Relaxed structures: CoPd2

In CoPd2, every Co atom was replaced by Hf or Ir. Each began in the structure of CoPd2, and the atoms and the lattice relaxed within its symmetry.

CoPd2 (I4/mmm), spin-polarized, relaxed in mBEEF (VASP):
{"group": "I4/mmm", "cell": {"a": 2.689, "c": 11.402}, "sites": [["Co", "2a", 0, 0, 0], ["Pd", "4e", 0, 0, 0.3415]]}

HfPd2 (I4/mmm), relaxed in mBEEF (VASP):
{"group": "I4/mmm", "cell": {"a": 3.375, "c": 8.681}, "sites": [["Hf", "2a", 0, 0, 0], ["Pd", "4e", 0, 0, 0.3398]]}

IrPd2 (I4/mmm), relaxed in r2SCAN (VASP):
{"group": "I4/mmm", "cell": {"a": 2.751, "c": 11.655}, "sites": [["Ir", "2a", 0, 0, 0], ["Pd", "4e", 0, 0, 0.3367]]}

IrPd2 (I4/mmm), relaxed in PBEsol (VASP):
{"group": "I4/mmm", "cell": {"a": 2.728, "c": 11.567}, "sites": [["Ir", "2a", 0, 0, 0], ["Pd", "4e", 0, 0, 0.3364]]}

IrPd2 (I4/mmm), relaxed in mBEEF (VASP):
{"group": "I4/mmm", "cell": {"a": 2.723, "c": 11.511}, "sites": [["Ir", "2a", 0, 0, 0], ["Pd", "4e", 0, 0, 0.3379]]}

IrPd2 (I4/mmm), held on the lattice of CoPd2, relaxed in r2SCAN (VASP):
{"group": "I4/mmm", "cell": {"a": 2.709, "c": 11.311}, "sites": [["Ir", "2a", 0, 0, 0], ["Pd", "4e", 0, 0, 0.3353]]}

IrPd2 (I4/mmm), held on the lattice of CoPd2, relaxed in PBEsol (VASP):
{"group": "I4/mmm", "cell": {"a": 2.685, "c": 11.088}, "sites": [["Ir", "2a", 0, 0, 0], ["Pd", "4e", 0, 0, 0.3349]]}

IrPd2 (I4/mmm), held on the lattice of CoPd2, relaxed in mBEEF (VASP):
{"group": "I4/mmm", "cell": {"a": 2.689, "c": 11.405}, "sites": [["Ir", "2a", 0, 0, 0], ["Pd", "4e", 0, 0, 0.337]]}
